Relaxed structures: ZnGa2Se4

In ZnGa2Se4, every Se atom was replaced by S or Te. Each began in the structure of ZnGa2Se4, and the atoms and the lattice relaxed within its symmetry.

ZnGa2S4 (I-4), relaxed in LDA (CP2K):
{"group": "I-4", "cell": {"a": 5.193, "c": 10.242}, "sites": [["Ga", "2a", 0, 0, 0], ["Ga", "2d", 0, 0.5, 0.75], ["S", "8g", 0.2342, 0.2602, 0.133], ["Zn", "2b", 0, 0, 0.5]]}

ZnGa2S4 (I-4), held on the lattice of ZnGa2Se4, relaxed in PBEsol (VASP):
{"group": "I-4", "cell": {"a": 5.505, "c": 10.866}, "sites": [["Ga", "2a", 0, 0, 0], ["Ga", "2d", 0, 0.5, 0.75], ["S", "8g", 0.2378, 0.7478, 0.8753], ["Zn", "2b", 0, 0, 0.5]]}

ZnGa2S4 (I-4), held on the lattice of ZnGa2Se4, relaxed in LDA (CP2K):
{"group": "I-4", "cell": {"a": 5.453, "c": 10.789}, "sites": [["Ga", "2a", 0, 0, 0], ["Ga", "2d", 0, 0.5, 0.75], ["S", "8g", 0.2412, 0.7494, 0.8746], ["Zn", "2b", 0, 0, 0.5]]}
